Relaxed structures: GaAs

In GaAs, one Ga atom in 24 was replaced by Rh or Ta. All runs used one cell of 48 atoms, in which the atoms and the lattice relaxed.

GaAs (P63mc), relaxed in r2SCAN+D3(BJ)-ATM:
{"group": "P6_3mc", "cell": {"a": 3.977, "c": 6.562}, "sites": [["As", "2b", "1/3", "2/3", 0.3738], ["Ga", "2b", "1/3", "2/3", 0.0001]]}

GaAs (P63mc), relaxed in r2SCAN50:
{"group": "P6_3mc", "cell": {"a": 3.959, "c": 6.527}, "sites": [["As", "2b", "1/3", "2/3", 0.3739], ["Ga", "2b", "1/3", "2/3", 0]]}

Rh substituting for Ga in GaAs (P63mc), 1 in 24, relaxed in HSE06:
{"group": "R3", "cell": {"a": 13.785, "c": 19.971}, "sites": [["As", "3a", 0, 0, 0.2972], ["As", "3a", 0, 0, 0.6253], ["As", "3a", 0, 0, 0.9535], ["As", "9b", 0.0003, 0.6676, 0.4573], ["As", "9b", 0.0005, 0.1528, 0.1205], ["As", "9b", 0.0028, 0.171, 0.79], ["As", "9b", 0.0029, 0.5012, 0.9584], ["As", "9b", 0.165, 0.4951, 0.1273], ["As", "9b", 0.1662, 0.8323, 0.6242], ["As", "9b", 0.1672, 0.3357, 0.9568], ["Ga", "3a", 0, 0, 0.5014], ["Ga", "3a", 0, 0, 0.8305], ["Ga", "9b", 0.001, 0.1663, 0.9972], ["Ga", "9b", 0.0014, 0.6675, 0.9999], ["Ga", "9b", 0.0079, 0.5049, 0.8346], ["Ga", "9b", 0.1655, 0.4984, 0.3327], ["Ga", "9b", 0.1663, 0.0008, 0.3374], ["Ga", "9b", 0.1665, 0.3341, 0.5008], ["Ga", "9b", 0.1693, 0.829, 0.8326], ["Rh", "3a", 0, 0, 0.1742]]}

Rh substituting for Ga in GaAs (P63mc), 1 in 24, relaxed in PBEsol:
{"group": "R3", "cell": {"a": 13.73, "c": 19.871}, "sites": [["As", "3a", 0, 0, 0.2943], ["As", "3a", 0, 0, 0.6253], ["As", "3a", 0, 0, 0.9546], ["As", "9b", 0.0001, 0.6673, 0.4573], ["As", "9b", 0.0003, 0.1534, 0.1214], ["As", "9b", 0.0023, 0.1704, 0.7902], ["As", "9b", 0.0029, 0.5012, 0.9582], ["As", "9b", 0.1654, 0.4958, 0.1269], ["As", "9b", 0.166, 0.8325, 0.6242], ["As", "9b", 0.1672, 0.3357, 0.9567], ["Ga", "3a", 0, 0, 0.5015], ["Ga", "3a", 0, 0, 0.8314], ["Ga", "9b", 0.0009, 0.167, 0.998], ["Ga", "9b", 0.0014, 0.6674, 0.9999], ["Ga", "9b", 0.0076, 0.5043, 0.8344], ["Ga", "9b", 0.1656, 0.4984, 0.3329], ["Ga", "9b", 0.1659, 0.0008, 0.3369], ["Ga", "9b", 0.1666, 0.3339, 0.5007], ["Ga", "9b", 0.1694, 0.8296, 0.8326], ["Rh", "3a", 0, 0, 0.1734]]}

Rh substituting for Ga in GaAs (P63mc), 1 in 24, relaxed in r2SCAN:
{"group": "R3", "cell": {"a": 13.751, "c": 19.923}, "sites": [["As", "3a", 0, 0, 0.2919], ["As", "3a", 0, 0, 0.6209], ["As", "3a", 0, 0, 0.9627], ["As", "9b", 0.0003, 0.6675, 0.124], ["As", "9b", 0.0004, 0.1541, 0.7877], ["As", "9b", 0.0024, 0.1704, 0.4568], ["As", "9b", 0.0028, 0.5011, 0.625], ["As", "9b", 0.1652, 0.4956, 0.7936], ["As", "9b", 0.1661, 0.8324, 0.2908], ["As", "9b", 0.1672, 0.3356, 0.6234], ["Ga", "3a", 0, 0, 0.1681], ["Ga", "3a", 0, 0, 0.4979], ["Ga", "9b", 0.0009, 0.1667, 0.6644], ["Ga", "9b", 0.0013, 0.6674, 0.6666], ["Ga", "9b", 0.0072, 0.5043, 0.5012], ["Ga", "9b", 0.1656, 0.4985, 0.9995], ["Ga", "9b", 0.1661, 0.0008, 0.0037], ["Ga", "9b", 0.1665, 0.3339, 0.1674], ["Ga", "9b", 0.1691, 0.8295, 0.4993], ["Rh", "3a", 0, 0, 0.8401]]}

Rh substituting for Ga in GaAs (P63mc), 1 in 24, relaxed in r2SCAN+D3(BJ)-ATM:
{"group": "R3", "cell": {"a": 13.696, "c": 19.851}, "sites": [["As", "3a", 0, 0, 0.2919], ["As", "3a", 0, 0, 0.6207], ["As", "3a", 0, 0, 0.9631], ["As", "9b", 0.0002, 0.6674, 0.1239], ["As", "9b", 0.0004, 0.1541, 0.7875], ["As", "9b", 0.0024, 0.1705, 0.4567], ["As", "9b", 0.0028, 0.5012, 0.625], ["As", "9b", 0.1652, 0.4955, 0.7937], ["As", "9b", 0.1661, 0.8324, 0.2908], ["As", "9b", 0.1672, 0.3356, 0.6233], ["Ga", "3a", 0, 0, 0.1681], ["Ga", "3a", 0, 0, 0.4978], ["Ga", "9b", 0.001, 0.1668, 0.6643], ["Ga", "9b", 0.0013, 0.6675, 0.6666], ["Ga", "9b", 0.0074, 0.5043, 0.5013], ["Ga", "9b", 0.1656, 0.4984, 0.9995], ["Ga", "9b", 0.1663, 0.0008, 0.0038], ["Ga", "9b", 0.1666, 0.334, 0.1674], ["Ga", "9b", 0.1692, 0.8295, 0.4993], ["Rh", "3a", 0, 0, 0.8405]]}

Rh substituting for Ga in GaAs (P63mc), 1 in 24, relaxed in r2SCAN50:
{"group": "R3", "cell": {"a": 13.622, "c": 19.754}, "sites": [["As", "3a", 0, 0, 0.2918], ["As", "3a", 0, 0, 0.6195], ["As", "3a", 0, 0, 0.9665], ["As", "9b", 0.0003, 0.6676, 0.124], ["As", "9b", 0.0005, 0.1529, 0.7867], ["As", "9b", 0.0028, 0.1711, 0.4565], ["As", "9b", 0.0028, 0.5012, 0.6251], ["As", "9b", 0.1648, 0.4947, 0.7943], ["As", "9b", 0.1661, 0.8322, 0.2908], ["As", "9b", 0.1672, 0.3356, 0.6233], ["Ga", "3a", 0, 0, 0.1679], ["Ga", "3a", 0, 0, 0.4966], ["Ga", "9b", 0.0011, 0.1659, 0.6633], ["Ga", "9b", 0.0014, 0.6676, 0.6667], ["Ga", "9b", 0.0081, 0.505, 0.5014], ["Ga", "9b", 0.1655, 0.4985, 0.9992], ["Ga", "9b", 0.1665, 0.3342, 0.1674], ["Ga", "9b", 0.167, 0.4996, 0.6712], ["Ga", "9b", 0.1694, 0.829, 0.4991], ["Rh", "3a", 0, 0, 0.8416]]}

Ta substituting for Ga in GaAs (P63mc), 1 in 24, spin-polarized, relaxed in HSE06:
{"group": "R3", "cell": {"a": 13.914, "c": 19.842}, "sites": [["As", "3a", 0, 0, 0.2915], ["As", "3a", 0, 0, 0.6257], ["As", "3a", 0, 0, 0.9593], ["As", "9b", 0.0001, 0.1721, 0.79], ["As", "9b", 0.0003, 0.6667, 0.7913], ["As", "9b", 0.0008, 0.5008, 0.9579], ["As", "9b", 0.0009, 0.1665, 0.1252], ["As", "9b", 0.1662, 0.001, 0.4582], ["As", "9b", 0.1666, 0.3335, 0.9583], ["As", "9b", 0.1667, 0.8327, 0.6243], ["Ga", "3a", 0, 0, 0.1669], ["Ga", "3a", 0, 0, 0.501], ["Ga", "9b", 0, 0.1669, 0.0007], ["Ga", "9b", 0, 0.6668, 0], ["Ga", "9b", 0.0001, 0.5003, 0.8334], ["Ga", "9b", 0.0001, 0.1684, 0.6656], ["Ga", "9b", 0.0024, 0.5015, 0.1664], ["Ga", "9b", 0.1664, 0.0001, 0.3335], ["Ga", "9b", 0.1678, 0.832, 0.8338], ["Ta", "3a", 0, 0, 0.8306]]}

Ta substituting for Ga in GaAs (P63mc), 1 in 24, spin-polarized, relaxed in PBEsol:
{"group": "R3", "cell": {"a": 13.864, "c": 19.789}, "sites": [["As", "3a", 0, 0, 0.2908], ["As", "3a", 0, 0, 0.6248], ["As", "3a", 0, 0, 0.959], ["As", "9b", 0.0001, 0.1706, 0.1239], ["As", "9b", 0.0002, 0.6663, 0.1245], ["As", "9b", 0.0008, 0.1664, 0.4581], ["As", "9b", 0.001, 0.5008, 0.2914], ["As", "9b", 0.1663, 0.001, 0.7915], ["As", "9b", 0.1664, 0.8326, 0.9579], ["As", "9b", 0.1667, 0.3337, 0.2916], ["Ga", "3a", 0, 0, 0.5004], ["Ga", "3a", 0, 0, 0.8345], ["Ga", "9b", 0.0001, 0.1675, 0.3336], ["Ga", "9b", 0.0001, 0.5001, 0.1669], ["Ga", "9b", 0.0003, 0.6669, 0.3334], ["Ga", "9b", 0.0027, 0.5023, 0.5002], ["Ga", "9b", 0.1653, 0.4986, 0.6655], ["Ga", "9b", 0.1663, 0, 0.6669], ["Ga", "9b", 0.1673, 0.8311, 0.1672], ["Ta", "3a", 0, 0, 0.1638]]}

Ta substituting for Ga in GaAs (P63mc), 1 in 24, spin-polarized, relaxed in r2SCAN:
{"group": "R3", "cell": {"a": 13.871, "c": 19.803}, "sites": [["As", "3a", 0, 0, 0.2924], ["As", "3a", 0, 0, 0.6248], ["As", "3a", 0, 0, 0.959], ["As", "9b", 0.0001, 0.1719, 0.1233], ["As", "9b", 0.0003, 0.6667, 0.1246], ["As", "9b", 0.0009, 0.5008, 0.2912], ["As", "9b", 0.0009, 0.1665, 0.4585], ["As", "9b", 0.1662, 0.0011, 0.7916], ["As", "9b", 0.1666, 0.3335, 0.2916], ["As", "9b", 0.1667, 0.8327, 0.9576], ["Ga", "3a", 0, 0, 0.5003], ["Ga", "3a", 0, 0, 0.8344], ["Ga", "9b", 0, 0.167, 0.3341], ["Ga", "9b", 0.0001, 0.6669, 0.3334], ["Ga", "9b", 0.0001, 0.1685, 0.999], ["Ga", "9b", 0.0001, 0.5003, 0.1668], ["Ga", "9b", 0.0025, 0.5015, 0.4998], ["Ga", "9b", 0.1664, 0.0001, 0.6669], ["Ga", "9b", 0.1678, 0.832, 0.1671], ["Ta", "3a", 0, 0, 0.164]]}

Ta substituting for Ga in GaAs (P63mc), 1 in 24, spin-polarized, relaxed in r2SCAN+D3(BJ)-ATM:
{"group": "R3", "cell": {"a": 13.817, "c": 19.73}, "sites": [["As", "3a", 0, 0, 0.2914], ["As", "3a", 0, 0, 0.6258], ["As", "3a", 0, 0, 0.959], ["As", "9b", 0.0001, 0.1722, 0.7899], ["As", "9b", 0.0003, 0.6667, 0.7912], ["As", "9b", 0.0009, 0.5009, 0.9578], ["As", "9b", 0.0009, 0.1665, 0.1251], ["As", "9b", 0.1661, 0.0011, 0.4582], ["As", "9b", 0.1666, 0.3335, 0.9583], ["As", "9b", 0.1667, 0.8326, 0.6242], ["Ga", "3a", 0, 0, 0.167], ["Ga", "3a", 0, 0, 0.5012], ["Ga", "9b", 0, 0.167, 0.0008], ["Ga", "9b", 0.0001, 0.6669, 0.0001], ["Ga", "9b", 0.0001, 0.1685, 0.6656], ["Ga", "9b", 0.0001, 0.5004, 0.8335], ["Ga", "9b", 0.0025, 0.5016, 0.1665], ["Ga", "9b", 0.1664, 0.0001, 0.3336], ["Ga", "9b", 0.1679, 0.832, 0.8338], ["Ta", "3a", 0, 0, 0.8305]]}

Ta substituting for Ga in GaAs (P63mc), 1 in 24, spin-polarized, relaxed in r2SCAN50:
{"group": "R3", "cell": {"a": 13.758, "c": 19.636}, "sites": [["As", "3a", 0, 0, 0.2942], ["As", "3a", 0, 0, 0.6248], ["As", "3a", 0, 0, 0.9591], ["As", "9b", 0.0001, 0.1743, 0.1226], ["As", "9b", 0.0004, 0.667, 0.1246], ["As", "9b", 0.0009, 0.5009, 0.2911], ["As", "9b", 0.0011, 0.1666, 0.4587], ["As", "9b", 0.1661, 0.0013, 0.7916], ["As", "9b", 0.1665, 0.3334, 0.2918], ["As", "9b", 0.1668, 0.8326, 0.9574], ["Ga", "3a", 0, 0, 0.5003], ["Ga", "3a", 0, 0, 0.8344], ["Ga", "9b", 0.0001, 0.5005, 0.1667], ["Ga", "9b", 0.0001, 0.1688, 0.9987], ["Ga", "9b", 0.0002, 0.6668, 0.0001], ["Ga", "9b", 0.0028, 0.5015, 0.4996], ["Ga", "9b", 0.1663, 0.4996, 0.0011], ["Ga", "9b", 0.1664, 0.0002, 0.6669], ["Ga", "9b", 0.1679, 0.3361, 0.1673], ["Ta", "3a", 0, 0, 0.1639]]}
